Relaxed structures from a DFT study of interstitial Cr in As2Se3 (C2/m)

They can include metastable forms and reference structures, such as a clean host or a free molecule. Learned potentials proposed many of the starting structures, and made any amorphous part.

A periodic cell (As40CrSe60, charge +1, atomic moments summing to 4 μB), relaxed in r2SCAN+rVV10:
101
Lattice="-13.6814 0 -0.0324 -6.0329 9.333 -9.487 -6.0329 -9.333 -9.487" pbc="T T T"
Se -13.874 0.012 -18.649
As -16.211 0.007 -17.668
Se -11.834 -1.857 -16.24
Se -18.664 -0.013 -16.237
Se -11.846 1.881 -16.227
Se -22.281 0.004 -15.856
Se -15.428 -1.868 -15.812
Se -15.436 1.848 -15.783
As -10.835 -3.732 -14.866
As -17.669 -1.889 -14.883
As -10.831 0.005 -14.866
As -10.885 3.75 -14.854
As -17.651 1.786 -14.828
As -14.089 -3.733 -13.633
As -20.928 -1.87 -13.629
As -14.077 0.015 -13.626
As -20.925 1.857 -13.619
As -14.057 3.737 -13.616
Se -9.49 -5.596 -12.674
Se -16.317 -3.732 -12.696
Se -9.49 -1.869 -12.674
Se -16.327 -0.01 -12.672
Se -9.483 1.866 -12.655
Se -16.305 3.729 -12.691
Se -9.44 5.599 -12.68
Se -19.928 -3.734 -12.266
Se -19.932 -0.021 -12.25
Se -13.096 -5.611 -12.247
Se -13.095 -1.857 -12.248
Se -13.077 1.863 -12.235
Se -19.876 3.65 -12.198
Se -13.067 5.6 -12.234
As -15.546 -5.668 -10.873
As -15.548 -1.802 -10.872
As -8.716 -7.479 -10.811
As -8.702 -3.735 -10.824
As -8.716 0.009 -10.809
As -15.528 1.896 -10.805
As -8.704 3.723 -10.777
As -15.547 5.597 -10.825
As -8.703 7.474 -10.775
Se -17.909 -5.608 -9.898
Se -17.909 -1.856 -9.9
Se -17.885 1.876 -9.855
Se -17.888 5.6 -9.859
Se -11.044 -7.456 -9.812
Se -11.029 -3.733 -9.819
Se -11.044 -0.009 -9.811
Se -11.036 3.733 -9.822
Se -11.037 7.468 -9.822
Se -14.685 -7.476 -9.191
Se -7.836 -5.597 -9.176
Se -14.68 -3.734 -9.191
Se -7.838 -1.868 -9.174
Se -14.684 0.01 -9.189
Se -7.84 1.855 -9.161
Se -14.682 3.738 -9.181
Se -7.831 5.601 -9.157
Se -14.683 7.46 -9.182
As -17.136 -3.731 -8.384
As -17.02 -7.505 -8.224
As -10.142 -5.588 -8.207
As -10.146 -1.871 -8.206
As -17.021 0.045 -8.224
As -10.177 1.868 -8.181
As -17.031 3.748 -8.212
As -10.169 5.604 -8.19
As -17.032 7.457 -8.213
Se -5.826 -3.732 -6.754
Se -5.802 3.727 -6.752
Se -12.634 5.602 -6.778
Se -12.64 -5.54 -6.715
Se -12.642 -1.927 -6.712
Se -5.812 -0.012 -6.741
Se -12.629 1.882 -6.749
Cr -14.546 -3.733 -6.596
Se -16.25 1.866 -6.369
Se -16.252 5.601 -6.359
Se -16.261 -5.669 -6.325
Se -9.319 -3.731 -6.326
Se -16.26 -1.794 -6.326
Se -9.402 0.022 -6.297
Se -9.395 3.738 -6.324
As -4.852 -1.882 -5.368
As -4.8 1.863 -5.379
As -11.636 3.758 -5.396
As -11.516 -3.734 -5.327
As -11.616 0.083 -5.34
As -8.026 -1.871 -4.129
As -14.893 0.01 -4.133
As -8.045 1.852 -4.14
As -14.896 3.737 -4.142
As -14.796 -3.733 -3.974
Se -10.274 -1.866 -3.204
Se -3.451 0.001 -3.167
Se -10.295 1.873 -3.187
Se -13.899 1.888 -2.764
Se -13.843 -1.785 -2.714
Se -7.046 0.002 -2.749
As -9.497 -0.034 -1.318
Se -11.854 -0.005 -0.369

A periodic cell (As40CrSe60, charge +3, atomic moments summing to 2.7 μB), relaxed in r2SCAN+rVV10:
101
Lattice="-13.6814 0 -0.0324 -6.0329 9.333 -9.487 -6.0329 -9.333 -9.487" pbc="T T T"
Se -13.886 0.006 -18.658
As -16.226 -0.014 -17.673
Se -11.84 1.831 -16.253
Se -11.857 -1.875 -16.228
Se -18.667 -0.008 -16.243
Se -22.287 0 -15.856
Se -15.435 -1.876 -15.787
Se -15.427 1.86 -15.788
As -10.84 -3.733 -14.867
As -17.684 -1.871 -14.874
As -10.853 -0.029 -14.872
As -17.654 1.832 -14.852
As -10.839 3.697 -14.945
As -14.138 -3.733 -13.668
As -14.126 0.035 -13.637
As -20.927 1.896 -13.616
As -14.096 3.738 -13.614
As -20.941 -1.83 -13.543
Se -9.511 -5.626 -12.677
Se -16.346 -3.733 -12.704
Se -9.513 -1.842 -12.681
Se -16.353 0.007 -12.701
Se -16.345 3.743 -12.701
Se -9.494 1.866 -12.633
Se -9.489 5.603 -12.631
Se -19.922 3.742 -12.261
Se -13.185 -5.61 -12.203
Se -19.886 -3.735 -12.155
Se -13.185 -1.858 -12.206
Se -19.941 0.036 -12.236
Se -13.112 1.875 -12.245
Se -13.11 5.601 -12.229
As -15.526 -5.591 -10.899
As -15.526 -1.877 -10.903
As -15.552 5.602 -10.852
As -8.739 -7.575 -10.829
As -8.92 -3.738 -10.845
As -8.738 0.103 -10.832
As -15.554 1.881 -10.816
As -8.711 3.781 -10.77
As -8.709 7.418 -10.766
Se -17.907 5.601 -9.862
Se -11.05 -7.474 -9.784
Se -17.951 -5.562 -9.805
Se -11.13 -3.736 -9.751
Se -17.95 -1.908 -9.805
Se -11.051 0.003 -9.786
Se -17.893 1.861 -9.83
Se -11.042 3.737 -9.803
Se -11.041 7.461 -9.802
Cr -6.034 -3.733 -9.484
Se -14.618 -3.73 -9.251
Se -14.696 -7.469 -9.215
Se -7.798 -5.559 -9.196
Se -7.797 -1.904 -9.196
Se -14.698 0.008 -9.218
Se -7.855 1.86 -9.174
Se -14.706 3.739 -9.2
Se -14.706 7.463 -9.198
Se -7.841 5.598 -9.14
As -17.01 -7.569 -8.17
As -16.829 -3.728 -8.157
As -17.008 0.109 -8.172
As -10.194 1.877 -8.187
As -17.038 3.782 -8.236
As -17.036 7.419 -8.233
As -10.221 -5.589 -8.099
As -10.221 -1.875 -8.102
As -10.195 5.597 -8.15
Se -12.562 -5.609 -6.796
Se -5.861 -3.731 -6.846
Se -12.563 -1.856 -6.798
Se -5.809 0.037 -6.77
Se -12.639 1.874 -6.761
Se -12.638 5.599 -6.772
Se -5.826 3.744 -6.744
Se -16.256 1.866 -6.371
Se -16.259 5.597 -6.37
Se -16.235 -5.625 -6.319
Se -9.402 -3.733 -6.297
Se -16.237 -1.84 -6.323
Se -9.397 0.003 -6.305
Se -9.404 3.737 -6.301
As -4.81 -1.829 -5.463
As -11.626 0.035 -5.371
As -4.824 1.896 -5.391
As -11.653 3.734 -5.391
As -11.61 -3.733 -5.333
As -14.907 -3.734 -4.135
As -8.061 -1.868 -4.124
As -14.89 -0.029 -4.123
As -8.089 1.832 -4.144
As -14.904 3.696 -4.05
Se -10.31 -1.87 -3.213
Se -10.317 1.863 -3.21
Se -3.458 0.001 -3.143
Se -13.889 -1.877 -2.771
Se -7.076 -0.008 -2.754
Se -13.905 1.83 -2.744
As -9.521 -0.01 -1.327
Se -11.859 0.007 -0.341

A periodic cell (As20CrSe30, atomic moments summing to 3.4 μB), relaxed in r2SCAN+rVV10:
51
Lattice="-0.8078 0 9.4708 6.8407 -9.333 0.0162 6.8407 9.333 0.0162" pbc="T T T"
Se 11.848 -0.066 0.288
Se 5.091 -5.589 0.368
Se 5.034 -1.812 0.352
Se 4.975 1.91 0.389
Se 4.948 5.595 0.386
As 9.565 3.768 1.184
As 9.471 -3.738 1.336
As 2.731 -1.808 1.311
As 9.55 -0.03 1.259
As 2.546 1.891 1.363
Se 6.889 -7.954 2.329
Se 6.953 -3.459 2.685
Se 7.068 0.208 2.715
Se 7.111 3.79 2.765
Se 7.074 7.339 2.786
Cr 5.592 -5.935 3.006
Se 3.557 -3.725 3.226
Se 10.226 -1.841 3.235
Se 3.337 0.018 3.23
Se 10.37 1.8 3.199
Se 3.116 3.723 3.183
As 1.039 -0.017 4.013
As 7.774 -5.176 4.131
As 7.972 -1.633 4.056
As 8.102 2.002 4.104
As 8.133 5.568 4.142
As 4.901 -1.802 5.412
As 11.693 -0.042 5.421
As 4.844 1.906 5.45
As 4.791 5.576 5.451
As 4.912 -5.595 5.554
Se 2.663 -1.831 6.322
Se 9.46 0.017 6.319
Se 2.596 1.878 6.324
Se 9.493 3.738 6.314
Se 9.402 -3.718 6.356
Se 5.87 -7.52 6.782
Se 5.886 -3.606 6.803
Se 5.864 0.089 6.754
Se 5.773 3.738 6.827
Se 5.789 7.424 6.765
As 3.395 -3.594 8.135
As 10.136 -1.935 8.157
As 3.36 0.108 8.201
As 10.256 1.787 8.168
As 3.299 3.708 8.234
Se 7.822 -1.847 9.114
Se 1.057 -0.057 9.096
Se 7.922 1.888 9.138
Se 7.915 5.604 9.135
Se 7.782 -5.599 9.197

A periodic cell (As20CrSe30, atomic moments summing to 3.3 μB), relaxed in r2SCAN+rVV10:
51
Lattice="-0.8078 0 9.4708 6.8407 -9.333 0.0162 6.8407 9.333 0.0162" pbc="T T T"
Se 5.057 -5.524 0.262
Se 12.009 0.048 0.278
Se 5.086 5.589 0.341
Se 5.01 1.834 0.427
Se 4.927 -1.818 0.456
As 9.604 -3.779 1.223
As 9.716 0.088 1.207
As 9.595 3.784 1.179
As 2.605 -1.87 1.366
As 2.608 1.826 1.432
Se 6.978 -6.894 2.406
Se 6.859 7.272 2.634
Se 7.134 -3.499 2.735
Se 7.098 3.567 2.693
Se 7.185 0.051 2.781
Se 10.443 1.965 3.147
Se 3.351 -3.689 3.164
Se 3.028 0.043 3.25
Se 3.466 3.753 3.219
Se 10.386 -1.903 3.378
As 8.013 -5.425 4.011
As 7.916 5.493 3.973
As 8.187 1.858 4.112
As 8.053 -1.767 4.165
As 0.863 -0.468 4.224
Cr 5.884 -8.037 4.252
As 11.372 -0.538 5.22
As 4.849 5.372 5.392
As 5.021 -5.406 5.471
As 4.833 -1.777 5.493
As 4.838 1.811 5.455
Se 9.565 3.809 6.285
Se 9.493 -3.791 6.37
Se 2.585 -1.834 6.384
Se 9.389 -0.025 6.364
Se 2.593 1.893 6.356
Se 5.849 7.318 6.648
Se 5.991 -7.219 6.715
Se 5.82 0.036 6.84
Se 5.879 3.598 6.776
Se 5.86 -3.517 6.873
As 3.337 -3.622 8.141
As 10.416 1.95 8.059
As 10.31 -1.945 8.21
As 3.36 3.608 8.184
As 3.308 0.038 8.309
Se 7.91 -5.483 9.121
Se 7.991 -1.828 9.149
Se 8.013 1.832 9.103
Se 7.846 5.609 9.082
Se 0.965 0.071 9.185

A periodic cell (As20CrSe30, atomic moments summing to 3.3 μB), relaxed in r2SCAN+rVV10:
51
Lattice="-0.8078 0 9.4708 6.8407 -9.333 0.0162 6.8407 9.333 0.0162" pbc="T T T"
Se 5.068 -5.61 0.29
Se 5.069 -1.782 0.31
Se 11.885 0.032 0.269
Se 5.006 1.942 0.275
Se 4.9 5.666 0.309
As 9.452 -3.65 1.332
As 2.712 -1.837 1.343
As 9.422 0.022 1.29
As 2.692 2.014 1.319
As 9.52 3.711 1.462
Se 7.151 3.846 2.647
Se 7.1 7.524 2.631
Se 7.073 -7.409 2.66
Se 7.019 -3.716 2.803
Se 7.167 0.031 2.801
Se 10.282 -1.872 3.099
Se 3.416 3.803 3.089
Se 3.418 0.077 3.195
Se 10.36 1.887 3.16
Se 3.464 -3.685 3.283
As 1.159 0.06 4.013
As 7.971 5.636 4.021
As 8.02 -5.564 4.079
As 8.129 -1.87 4.16
As 8.252 1.743 4.273
As 4.651 -5.362 5.285
As 4.812 1.813 5.303
As 4.807 -1.787 5.352
As 11.743 0.161 5.435
As 4.901 5.565 5.388
Se 9.405 0.112 6.052
Se 9.446 -3.717 6.17
Se 2.604 -1.822 6.305
Se 2.569 1.877 6.254
Se 9.34 3.839 6.33
Se 5.826 -7.265 6.641
Se 5.782 3.617 6.632
Se 5.784 -3.644 6.661
Se 5.81 0.054 6.733
Se 6.12 6.716 7.133
Cr 12.713 -0.273 7.676
As 3.374 0.008 8.104
As 3.275 3.691 8.094
As 10.217 -1.901 8.224
As 10.157 2.037 8.186
As 3.383 -3.661 8.261
Se 7.82 -5.622 9.093
Se 7.847 -1.795 9.099
Se 1.054 -0.01 9.169
Se 7.841 1.974 9.205
Se 7.942 5.631 9.306

A periodic cell (As20CrSe30, charge -3, atomic moments summing to 1.3 μB), relaxed in r2SCAN+rVV10:
51
Lattice="-0.8078 0 9.4708 6.8407 -9.333 0.0162 6.8407 9.333 0.0162" pbc="T T T"
Se 5.039 -5.65 0.205
Se 5.049 -1.831 0.207
Se 5.14 1.868 0.215
Se 5.165 5.558 0.162
Se 11.915 0.051 0.426
As 9.614 -3.46 1.124
As 2.696 -1.836 1.296
As 9.47 -0.061 1.392
As 2.82 1.901 1.359
As 9.534 3.663 1.406
Se 7.007 -3.724 2.36
Se 7.113 -0.052 2.79
Se 7.273 3.607 2.816
Se 7.216 7.401 2.84
Se 7.207 -7.436 2.873
Se 10.371 -1.974 2.943
Se 3.831 3.833 3.086
Se 3.609 -3.809 3.235
Se 3.592 -0.048 3.248
Se 10.408 1.738 3.234
Cr 9.008 -3.915 4.036
As 1.337 -0.024 4.14
As 7.192 -2.232 4.167
As 8.193 1.712 4.172
As 8.266 5.563 4.202
As 7.674 -5.791 4.723
As 4.603 2.311 4.858
As 4.991 -5.64 5.41
As 4.686 -1.861 5.39
As 4.278 5.958 5.391
As 11.91 -0.048 5.583
Se 2.52 1.969 6.058
Se 9.59 -0.143 6.218
Se 9.394 3.669 6.347
Se 5.585 4.108 6.257
Se 2.399 -1.887 6.363
Se 8.992 -3.703 6.496
Se 5.662 -3.772 6.825
Se 5.715 -0.179 6.769
Se 5.78 -7.463 6.917
Se 6.103 7.838 7.204
As 3.247 -3.812 8.099
As 3.492 -0.036 8.107
As 10.102 1.892 8.147
As 3.332 3.72 8.104
As 10.629 -1.686 8.252
Se 7.924 -5.801 9.117
Se 7.938 -1.725 9.088
Se 7.79 1.927 9.225
Se 7.78 5.536 9.315
Se 1.023 0.012 9.383

A periodic cell (As40CrSe60, charge -1, atomic moments summing to 2.7 μB), relaxed in r2SCAN+rVV10:
101
Lattice="-13.6814 0 -0.0324 -6.0329 9.333 -9.487 -6.0329 -9.333 -9.487" pbc="T T T"
Se -13.831 -0.053 -18.675
As -16.084 -0.064 -17.505
Se -11.657 1.846 -16.29
Se -11.808 -1.864 -16.194
Se -18.656 -0.203 -16.169
Se -15.378 -1.95 -15.793
Se -22.205 -0.052 -15.806
Se -14.923 1.764 -15.787
Cr -16.791 3.285 -15.35
As -10.838 -3.774 -14.857
As -17.601 -2.035 -14.797
As -10.747 -0.02 -14.834
As -10.787 3.732 -14.841
As -18.154 1.473 -14.529
As -14.297 0.232 -13.897
As -20.523 1.784 -13.699
As -20.949 -1.919 -13.577
As -14.102 3.864 -13.59
As -13.943 -3.778 -13.507
Se -16.413 0.004 -12.782
Se -9.498 -5.652 -12.673
Se -16.237 -3.816 -12.707
Se -9.537 -1.919 -12.678
Se -16.394 3.784 -12.748
Se -9.537 5.568 -12.67
Se -9.547 1.834 -12.582
Se -13.193 1.931 -12.361
Se -19.896 3.708 -12.272
Se -13.017 -5.726 -12.198
Se -19.966 -3.785 -12.212
Se -13.111 5.671 -12.16
Se -13.093 -2.02 -12.084
Se -19.977 -0.112 -12.137
As -15.413 -1.892 -10.928
As -8.834 0.073 -10.93
As -15.585 1.877 -10.87
As -8.783 3.629 -10.943
As -8.746 -7.532 -10.831
As -15.483 -5.667 -10.751
As -8.715 -3.748 -10.753
As -15.618 5.657 -10.778
As -8.669 7.421 -10.738
Se -11.125 -3.782 -9.911
Se -17.94 1.843 -9.861
Se -11.067 3.739 -9.85
Se -11.075 -7.568 -9.834
Se -17.831 -5.651 -9.794
Se -17.946 -1.918 -9.825
Se -11.131 -0.011 -9.844
Se -17.927 5.62 -9.798
Se -11.029 7.478 -9.703
Se -14.704 0.016 -9.289
Se -14.684 -3.636 -9.202
Se -7.891 1.836 -9.219
Se -14.719 3.677 -9.216
Se -7.826 5.6 -9.175
Se -14.556 -7.438 -9.135
Se -7.929 -5.626 -9.142
Se -7.929 -1.928 -9.126
Se -14.676 7.396 -9.132
As -10.341 -5.634 -8.428
As -10.245 -1.791 -8.261
As -17.081 -0.058 -8.31
As -17.024 -3.683 -8.246
As -10.174 1.886 -8.21
As -17.036 3.684 -8.191
As -10.155 5.559 -8.249
As -17.018 7.46 -8.16
As -16.93 -7.459 -8.104
Se -12.811 -1.548 -6.851
Se -12.905 -5.144 -6.779
Se -5.83 -0.026 -6.792
Se -12.698 1.962 -6.784
Se -5.814 3.699 -6.752
Se -5.82 -3.778 -6.736
Se -12.623 5.541 -6.724
Se -9.474 -0.021 -6.385
Se -16.265 1.846 -6.36
Se -16.193 -5.592 -6.264
Se -16.287 -1.856 -6.328
Se -9.382 3.656 -6.337
Se -16.257 5.55 -6.338
Se -9.642 -3.697 -6.203
As -11.736 0.129 -5.457
As -11.976 -3.41 -5.448
As -4.852 -1.883 -5.416
As -4.805 1.83 -5.398
As -11.613 3.718 -5.393
As -14.966 -3.775 -4.159
As -8.09 -1.867 -4.069
As -14.944 -0.03 -4.111
As -8.01 1.819 -4.072
As -14.926 3.686 -4.141
Se -3.489 -0.017 -3.158
Se -10.302 -1.789 -3.072
Se -10.237 1.841 -3.084
Se -13.955 -1.885 -2.728
Se -7.017 -0.043 -2.729
Se -13.932 1.841 -2.748
As -9.474 0.014 -1.264
Se -11.801 0.033 -0.28

A periodic cell (As20CrSe30, charge -1, atomic moments summing to 2.6 μB), relaxed in r2SCAN+rVV10:
51
Lattice="-0.8078 0 9.4708 6.8407 -9.333 0.0162 6.8407 9.333 0.0162" pbc="T T T"
Se 5.105 -1.742 0.244
Se 5.004 -5.559 0.298
Se 11.835 -0.003 0.368
Se 5.078 5.61 0.363
As 9.508 -3.77 1.132
As 2.726 -1.669 1.161
Se 5.067 1.912 1.207
As 9.534 0 1.315
As 9.457 3.852 1.352
As 2.478 1.946 1.641
Se 7.14 3.841 2.722
Se 7.048 -3.656 2.804
Se 7.052 -0.05 2.763
Se 7.136 7.452 2.823
Se 6.932 -7.447 3.001
Se 3.557 -3.778 3.062
Se 10.348 -1.79 3.211
Se 10.227 1.882 3.153
Se 3.355 0.001 3.274
Se 3.301 3.825 3.372
As 7.99 1.896 4.013
As 8.146 -1.858 4.162
As 8.279 5.682 4.201
As 7.878 -5.489 4.277
As 1.166 -0.051 4.267
As 4.61 2.067 5.061
As 4.872 -2.085 5.231
As 4.711 5.745 5.178
As 11.671 0.013 5.418
As 4.858 -5.691 5.462
Se 2.644 -1.982 6.068
Se 2.494 1.992 6.18
Se 5.869 3.818 6.227
Se 9.441 -3.737 6.315
Se 9.424 0.008 6.32
Se 9.449 3.71 6.338
Se 5.766 0.023 6.596
Se 5.786 7.471 6.692
Se 5.813 -7.508 6.84
Se 5.805 -3.789 6.753
As 3.785 -0.137 7.89
As 10.108 -1.894 7.991
As 3.324 -3.808 8.15
As 10.152 1.832 8.314
Cr 2.877 1.998 8.606
As 4.871 3.449 8.877
Se 7.844 -1.944 9.088
Se 7.844 5.689 9.133
Se 7.901 -5.666 9.247
Se 1.026 0.23 9.237
Se 7.827 1.79 9.182

A periodic cell (As20CrSe30, charge +1, atomic moments summing to 3.9 μB), relaxed in r2SCAN+rVV10:
51
Lattice="-0.8078 0 9.4708 6.8407 -9.333 0.0162 6.8407 9.333 0.0162" pbc="T T T"
Se 5.054 -5.563 0.342
Se 5.005 -1.847 0.288
Se 4.964 1.857 0.267
Se 11.87 -0.054 0.352
Se 4.979 5.53 0.372
As 9.483 -3.787 1.32
As 2.697 -1.918 1.305
As 2.639 1.83 1.311
As 9.567 3.755 1.286
As 9.405 0.006 1.399
Se 6.989 0.283 2.558
Se 7.025 3.895 2.601
Se 7.046 -7.582 2.663
Se 7.076 7.462 2.68
Se 7.046 -3.875 2.799
Se 3.437 -3.714 3.199
Se 10.355 -1.937 3.173
Se 3.441 -0.011 3.162
Se 10.309 1.88 3.178
Se 3.404 3.653 3.16
As 8.032 2.065 3.94
As 8.003 -5.791 4.074
As 1.201 -0.051 4.059
As 8.005 5.636 4.053
As 8.329 -2.411 4.318
Cr 7.427 -0.203 4.963
As 4.832 -5.64 5.399
As 4.767 -1.902 5.396
As 11.699 -0.031 5.398
As 4.714 1.884 5.395
As 4.821 5.58 5.373
Se 9.351 -3.795 6.219
Se 2.527 -1.908 6.289
Se 2.486 1.847 6.269
Se 9.459 3.691 6.318
Se 9.479 0.011 6.411
Se 5.836 -7.519 6.718
Se 5.807 -3.732 6.733
Se 5.732 3.743 6.748
Se 5.791 7.416 6.716
Se 5.71 0.025 6.798
As 3.362 -3.751 8.14
As 3.182 -0.063 8.165
As 3.304 3.658 8.235
As 10.189 -1.844 8.312
As 10.241 1.868 8.252
Se 7.882 5.575 9.149
Se 7.806 -5.624 9.187
Se 7.839 -1.858 9.219
Se 0.942 -0.058 9.152
Se 7.907 1.871 9.166

A periodic cell (As40CrSe60, charge +3, atomic moments summing to 2.6 μB), relaxed in r2SCAN+rVV10:
101
Lattice="-13.6814 0 -0.0324 -6.0329 9.333 -9.487 -6.0329 -9.333 -9.487" pbc="T T T"
Se -13.904 0.006 -18.7
As -16.232 0.021 -17.793
Se -11.847 -1.87 -16.298
Se -18.753 0.023 -16.299
Se -11.859 1.87 -16.297
Se -15.471 -1.865 -15.851
Se -22.316 0.006 -15.862
Se -15.468 1.871 -15.875
As -17.736 -1.863 -15.115
As -10.864 -3.721 -14.907
As -10.874 -0.006 -14.907
As -17.686 1.887 -14.928
As -10.881 3.721 -14.888
As -14.119 -3.675 -13.685
As -21.133 -1.865 -13.748
As -14.132 -0.063 -13.684
As -20.864 1.908 -13.682
As -14.118 3.704 -13.644
Se -9.393 -5.599 -12.759
Se -9.405 1.871 -12.761
Se -16.4 -3.808 -12.74
Se -9.606 -1.862 -12.687
Se -16.408 0.085 -12.745
Se -16.343 3.713 -12.678
Se -9.5 5.598 -12.697
Cr -17.945 -1.866 -12.548
Se -13.125 -5.538 -12.313
Se -19.924 -3.583 -12.315
Se -13.075 -1.868 -12.344
Se -19.93 -0.138 -12.31
Se -13.129 1.805 -12.31
Se -19.931 3.742 -12.286
Se -13.122 5.584 -12.264
As -8.697 3.708 -10.858
As -15.552 5.63 -10.868
As -8.73 7.467 -10.87
As -8.69 -7.441 -10.849
As -15.563 -5.688 -10.786
As -8.782 -3.705 -10.754
As -8.78 -0.031 -10.754
As -15.559 1.959 -10.784
As -15.412 -1.868 -10.566
Se -17.86 -1.866 -9.988
Se -11.054 -7.449 -9.877
Se -11.058 3.717 -9.88
Se -17.918 5.614 -9.875
Se -11.069 7.467 -9.901
Se -17.911 -5.622 -9.842
Se -11.073 -3.736 -9.848
Se -11.079 -0.001 -9.847
Se -17.91 1.897 -9.838
Se -14.7 -7.472 -9.213
Se -7.862 -5.575 -9.197
Se -7.873 -1.86 -9.166
Se -7.865 1.856 -9.2
Se -14.692 3.747 -9.218
Se -7.871 5.598 -9.222
Se -14.688 7.471 -9.234
Se -14.672 -3.748 -9.099
Se -14.678 0.026 -9.099
As -17.096 -7.53 -8.265
As -17.09 3.805 -8.263
As -10.199 5.588 -8.31
As -10.206 -5.616 -8.206
As -17.038 -3.841 -8.153
As -10.226 -1.858 -8.156
As -17.04 0.116 -8.157
As -10.204 1.893 -8.212
As -17.04 7.47 -8.24
Se -12.659 -5.588 -6.828
Se -5.811 -3.738 -6.753
Se -12.665 -1.862 -6.803
Se -12.661 1.86 -6.825
Se -5.815 3.738 -6.814
Se -12.721 5.584 -6.816
Se -5.814 0.02 -6.745
Se -16.283 -5.571 -6.413
Se -9.44 -0.005 -6.356
Se -16.278 1.836 -6.415
Se -9.436 3.729 -6.391
Se -16.268 5.598 -6.371
Se -9.441 -3.726 -6.349
Se -16.266 -1.865 -6.334
As -11.683 -3.732 -5.438
As -4.798 -1.859 -5.355
As -11.679 0.014 -5.438
As -4.84 1.89 -5.402
As -11.652 3.728 -5.442
As -14.925 -3.71 -4.185
As -8.067 -1.868 -4.154
As -14.921 -0.027 -4.184
As -8.086 1.892 -4.158
As -14.823 3.686 -4.193
Se -10.301 -1.863 -3.208
Se -3.463 0.016 -3.208
Se -10.312 1.897 -3.194
Se -13.923 -1.869 -2.807
Se -7.089 0.022 -2.778
Se -13.891 1.855 -2.798
As -9.519 -0.032 -1.381
Se -11.885 -0.019 -0.389

A periodic cell (As20CrSe30, charge +3, atomic moments summing to 2.6 μB), relaxed in r2SCAN+rVV10:
51
Lattice="-0.8078 0 9.4708 6.8407 -9.333 0.0162 6.8407 9.333 0.0162" pbc="T T T"
Se 4.959 -1.869 0.245
Se 5.001 -5.473 0.27
Se 11.916 0.045 0.286
Se 5 1.733 0.275
Se 5.07 5.551 0.272
As 9.748 -4.036 1.2
As 9.753 0.295 1.199
As 2.619 1.748 1.234
As 9.459 3.844 1.247
As 2.613 -1.87 1.289
Cr 8.621 -1.869 1.79
Se 7.023 -7.456 2.627
Se 7.029 3.713 2.628
Se 7.004 7.462 2.675
Se 7.046 -3.509 2.945
Se 7.051 -0.23 2.949
Se 10.233 1.796 3.099
Se 3.385 3.796 3.082
Se 3.354 -3.752 3.151
Se 3.352 0.011 3.15
Se 10.4 -1.873 3.55
As 7.98 -5.62 3.994
As 1.113 -0.006 4.019
As 7.99 1.881 3.998
As 7.957 5.597 4.036
As 8.217 -1.869 4.617
As 4.725 -1.87 5.345
As 4.899 -5.583 5.422
As 11.702 -0.04 5.442
As 4.904 1.844 5.424
As 4.865 5.628 5.43
Se 2.496 -1.868 6.219
Se 2.63 1.924 6.201
Se 9.468 3.672 6.219
Se 9.452 -3.779 6.356
Se 9.449 0.035 6.353
Se 5.805 -7.421 6.85
Se 5.751 -3.695 6.765
Se 5.755 -0.046 6.766
Se 5.805 7.462 6.797
Se 5.809 3.679 6.854
As 3.294 -3.686 8.112
As 9.998 -1.875 8.065
As 3.294 -0.055 8.112
As 10.296 2.009 8.145
As 3.451 3.581 8.13
Se 7.615 -1.874 8.822
Se 0.93 -0.014 9.128
Se 7.77 5.604 9.143
Se 7.843 -5.584 9.172
Se 7.843 1.841 9.174

A periodic cell (As20CrSe30, charge +3, net moment 3 μB), relaxed in HSE06:
51
Lattice="-0.8078 0 9.4708 6.8407 -9.333 0.0162 6.8407 9.333 0.0162" pbc="T T T"
Se 5.048 -5.513 0.198
Se 5.048 -1.955 0.199
Se 5.009 1.849 0.241
Se 5.094 5.6 0.217
Se 11.848 0.021 0.256
As 9.708 -3.732 1.347
As 2.73 1.737 1.346
As 2.672 -1.929 1.361
As 9.572 0.131 1.363
As 9.515 3.8 1.381
Se 7.067 -3.734 2.588
Se 7.12 -7.517 2.673
Se 7.119 0.05 2.673
Se 7.199 3.744 2.683
Se 7.198 7.456 2.681
Se 3.48 -3.733 3.154
Se 3.474 0.017 3.151
Se 10.316 1.851 3.169
Se 10.296 -1.845 3.278
Se 3.454 3.708 3.261
As 8.039 -5.641 3.969
As 8.04 -1.826 3.968
As 1.247 -0.007 4.047
As 8.088 1.872 4.064
As 8.144 5.6 4.136
As 4.731 5.599 5.324
As 11.635 -0.003 5.418
As 4.794 1.87 5.401
As 4.847 -5.639 5.503
As 4.847 -1.828 5.501
Se 2.591 -1.844 6.193
Se 9.431 3.713 6.208
Se 9.398 -3.734 6.31
Se 9.408 0.019 6.314
Se 2.568 1.845 6.299
Se 5.767 -7.517 6.794
Se 5.765 0.05 6.794
Se 5.679 3.743 6.784
Se 5.678 7.456 6.782
Se 5.818 -3.732 6.886
As 3.177 -3.735 8.115
As 10.211 -1.932 8.099
As 3.312 0.13 8.104
As 10.152 1.735 8.12
As 3.373 3.793 8.087
Se 1.034 0.02 9.208
Se 7.877 1.843 9.225
Se 7.791 5.599 9.245
Se 7.833 -5.511 9.273
Se 7.832 -1.956 9.274
Cr 6.035 -3.734 9.474
